Relaxed structures: InGa5P3Sb3

Hydrostatic pressure was applied to InGa5P3Sb3. The atoms and the lattice relaxed at each pressure.

InGa5P3Sb3 (P3m1), relaxed in GAM (VASP):
{"group": "P3m1", "cell": {"a": 4.215, "c": 21.043}, "sites": [["Ga", "1b", "1/3", "2/3", 0.6734], ["Ga", "1b", "1/3", "2/3", 0.9986], ["Ga", "1c", "2/3", "1/3", 0.147], ["Ga", "1c", "2/3", "1/3", 0.4954], ["Ga", "1c", "2/3", "1/3", 0.8506], ["In", "1b", "1/3", "2/3", 0.3391], ["P", "1b", "1/3", "2/3", 0.1138], ["P", "1b", "1/3", "2/3", 0.4613], ["P", "1c", "2/3", "1/3", 0.9646], ["Sb", "1b", "1/3", "2/3", 0.802], ["Sb", "1c", "2/3", "1/3", 0.277], ["Sb", "1c", "2/3", "1/3", 0.6252]]}

InGa5P3Sb3 (P3m1), relaxed in r2SCAN+D3(BJ) (our DFT code):
{"group": "P3m1", "cell": {"a": 4.104, "c": 20.533}, "sites": [["Ga", "1b", "1/3", "2/3", 0.6733], ["Ga", "1b", "1/3", "2/3", 0.9985], ["Ga", "1c", "2/3", "1/3", 0.1473], ["Ga", "1c", "2/3", "1/3", 0.4963], ["Ga", "1c", "2/3", "1/3", 0.8495], ["In", "1b", "1/3", "2/3", 0.3395], ["P", "1b", "1/3", "2/3", 0.1145], ["P", "1b", "1/3", "2/3", 0.4628], ["P", "1c", "2/3", "1/3", 0.9644], ["Sb", "1b", "1/3", "2/3", 0.8009], ["Sb", "1c", "2/3", "1/3", 0.2758], ["Sb", "1c", "2/3", "1/3", 0.6252]]}

InGa5P3Sb3 (P3m1), at 1 GPa, relaxed in r2SCAN (our DFT code):
{"group": "P3m1", "cell": {"a": 4.104, "c": 20.533}, "sites": [["Ga", "1b", "1/3", "2/3", 0.6733], ["Ga", "1b", "1/3", "2/3", 0.9986], ["Ga", "1c", "2/3", "1/3", 0.1474], ["Ga", "1c", "2/3", "1/3", 0.4962], ["Ga", "1c", "2/3", "1/3", 0.8495], ["In", "1b", "1/3", "2/3", 0.3394], ["P", "1b", "1/3", "2/3", 0.1146], ["P", "1b", "1/3", "2/3", 0.4627], ["P", "1c", "2/3", "1/3", 0.9645], ["Sb", "1b", "1/3", "2/3", 0.8009], ["Sb", "1c", "2/3", "1/3", 0.2759], ["Sb", "1c", "2/3", "1/3", 0.6251]]}

InGa5P3Sb3 (P3m1), at 1 GPa, relaxed in PBEsol (our DFT code):
{"group": "P3m1", "cell": {"a": 4.086, "c": 20.46}, "sites": [["Ga", "1b", "1/3", "2/3", 0.6734], ["Ga", "1b", "1/3", "2/3", 0.9985], ["Ga", "1c", "2/3", "1/3", 0.1469], ["Ga", "1c", "2/3", "1/3", 0.4956], ["Ga", "1c", "2/3", "1/3", 0.8501], ["In", "1b", "1/3", "2/3", 0.3397], ["P", "1b", "1/3", "2/3", 0.1147], ["P", "1b", "1/3", "2/3", 0.4629], ["P", "1c", "2/3", "1/3", 0.965], ["Sb", "1b", "1/3", "2/3", 0.8009], ["Sb", "1c", "2/3", "1/3", 0.2756], ["Sb", "1c", "2/3", "1/3", 0.6247]]}

InGa5P3Sb3 (P3m1), at 1 GPa, relaxed in r2SCAN+D3(BJ) (our DFT code):
{"group": "P3m1", "cell": {"a": 4.082, "c": 20.444}, "sites": [["Ga", "1b", "1/3", "2/3", 0.6733], ["Ga", "1b", "1/3", "2/3", 0.9985], ["Ga", "1c", "2/3", "1/3", 0.1472], ["Ga", "1c", "2/3", "1/3", 0.4962], ["Ga", "1c", "2/3", "1/3", 0.8496], ["In", "1b", "1/3", "2/3", 0.3397], ["P", "1b", "1/3", "2/3", 0.1146], ["P", "1b", "1/3", "2/3", 0.4629], ["P", "1c", "2/3", "1/3", 0.9645], ["Sb", "1b", "1/3", "2/3", 0.8008], ["Sb", "1c", "2/3", "1/3", 0.2757], ["Sb", "1c", "2/3", "1/3", 0.625]]}

InGa5P3Sb3 (P3m1), at 2 GPa, relaxed in r2SCAN (our DFT code):
{"group": "P3m1", "cell": {"a": 4.082, "c": 20.447}, "sites": [["Ga", "1b", "1/3", "2/3", 0.6733], ["Ga", "1b", "1/3", "2/3", 0.9986], ["Ga", "1c", "2/3", "1/3", 0.1473], ["Ga", "1c", "2/3", "1/3", 0.4961], ["Ga", "1c", "2/3", "1/3", 0.8497], ["In", "1b", "1/3", "2/3", 0.3396], ["P", "1b", "1/3", "2/3", 0.1146], ["P", "1b", "1/3", "2/3", 0.4628], ["P", "1c", "2/3", "1/3", 0.9646], ["Sb", "1b", "1/3", "2/3", 0.8008], ["Sb", "1c", "2/3", "1/3", 0.2756], ["Sb", "1c", "2/3", "1/3", 0.625]]}

InGa5P3Sb3 (P3m1), at 2 GPa, relaxed in PBEsol (our DFT code):
{"group": "P3m1", "cell": {"a": 4.058, "c": 20.399}, "sites": [["Ga", "1b", "1/3", "2/3", 0.6737], ["Ga", "1b", "1/3", "2/3", 0.9986], ["Ga", "1c", "2/3", "1/3", 0.1461], ["Ga", "1c", "2/3", "1/3", 0.4957], ["Ga", "1c", "2/3", "1/3", 0.8507], ["In", "1b", "1/3", "2/3", 0.3401], ["P", "1b", "1/3", "2/3", 0.1146], ["P", "1b", "1/3", "2/3", 0.463], ["P", "1c", "2/3", "1/3", 0.9654], ["Sb", "1b", "1/3", "2/3", 0.8008], ["Sb", "1c", "2/3", "1/3", 0.2748], ["Sb", "1c", "2/3", "1/3", 0.6245]]}

InGa5P3Sb3 (P3m1), at 2 GPa, relaxed in r2SCAN+D3(BJ) (our DFT code):
{"group": "P3m1", "cell": {"a": 4.061, "c": 20.363}, "sites": [["Ga", "1b", "1/3", "2/3", 0.6734], ["Ga", "1b", "1/3", "2/3", 0.9985], ["Ga", "1c", "2/3", "1/3", 0.1471], ["Ga", "1c", "2/3", "1/3", 0.4961], ["Ga", "1c", "2/3", "1/3", 0.8498], ["In", "1b", "1/3", "2/3", 0.3398], ["P", "1b", "1/3", "2/3", 0.1146], ["P", "1b", "1/3", "2/3", 0.463], ["P", "1c", "2/3", "1/3", 0.9647], ["Sb", "1b", "1/3", "2/3", 0.8007], ["Sb", "1c", "2/3", "1/3", 0.2754], ["Sb", "1c", "2/3", "1/3", 0.6248]]}

InGa5P3Sb3 (P3m1), at 3 GPa, relaxed in r2SCAN (our DFT code):
{"group": "P3m1", "cell": {"a": 4.062, "c": 20.365}, "sites": [["Ga", "1b", "1/3", "2/3", 0.6734], ["Ga", "1b", "1/3", "2/3", 0.9986], ["Ga", "1c", "2/3", "1/3", 0.1471], ["Ga", "1c", "2/3", "1/3", 0.496], ["Ga", "1c", "2/3", "1/3", 0.8498], ["In", "1b", "1/3", "2/3", 0.3398], ["P", "1b", "1/3", "2/3", 0.1147], ["P", "1b", "1/3", "2/3", 0.4629], ["P", "1c", "2/3", "1/3", 0.9647], ["Sb", "1b", "1/3", "2/3", 0.8007], ["Sb", "1c", "2/3", "1/3", 0.2754], ["Sb", "1c", "2/3", "1/3", 0.6248]]}

InGa5P3Sb3 (P3m1), at 3 GPa, relaxed in PBEsol (our DFT code):
{"group": "P3m1", "cell": {"a": 4.033, "c": 20.341}, "sites": [["Ga", "1b", "1/3", "2/3", 0.6739], ["Ga", "1b", "1/3", "2/3", 0.9987], ["Ga", "1c", "2/3", "1/3", 0.1454], ["Ga", "1c", "2/3", "1/3", 0.4956], ["Ga", "1c", "2/3", "1/3", 0.8512], ["In", "1b", "1/3", "2/3", 0.3406], ["P", "1b", "1/3", "2/3", 0.1144], ["P", "1b", "1/3", "2/3", 0.4632], ["P", "1c", "2/3", "1/3", 0.9657], ["Sb", "1b", "1/3", "2/3", 0.8008], ["Sb", "1c", "2/3", "1/3", 0.2742], ["Sb", "1c", "2/3", "1/3", 0.6242]]}

InGa5P3Sb3 (P3m1), at 3 GPa, relaxed in GAM (VASP):
{"group": "P3m1", "cell": {"a": 4.133, "c": 20.709}, "sites": [["Ga", "1b", "1/3", "2/3", 0.6734], ["Ga", "1b", "1/3", "2/3", 0.9988], ["Ga", "1c", "2/3", "1/3", 0.1465], ["Ga", "1c", "2/3", "1/3", 0.4953], ["Ga", "1c", "2/3", "1/3", 0.8509], ["In", "1b", "1/3", "2/3", 0.3397], ["P", "1b", "1/3", "2/3", 0.1142], ["P", "1b", "1/3", "2/3", 0.4618], ["P", "1c", "2/3", "1/3", 0.9652], ["Sb", "1b", "1/3", "2/3", 0.8016], ["Sb", "1c", "2/3", "1/3", 0.276], ["Sb", "1c", "2/3", "1/3", 0.6247]]}

InGa5P3Sb3 (P3m1), at 3 GPa, relaxed in r2SCAN+D3(BJ) (our DFT code):
{"group": "P3m1", "cell": {"a": 4.042, "c": 20.284}, "sites": [["Ga", "1b", "1/3", "2/3", 0.6734], ["Ga", "1b", "1/3", "2/3", 0.9985], ["Ga", "1c", "2/3", "1/3", 0.147], ["Ga", "1c", "2/3", "1/3", 0.4961], ["Ga", "1c", "2/3", "1/3", 0.8498], ["In", "1b", "1/3", "2/3", 0.3401], ["P", "1b", "1/3", "2/3", 0.1146], ["P", "1b", "1/3", "2/3", 0.4632], ["P", "1c", "2/3", "1/3", 0.9648], ["Sb", "1b", "1/3", "2/3", 0.8006], ["Sb", "1c", "2/3", "1/3", 0.2752], ["Sb", "1c", "2/3", "1/3", 0.6247]]}
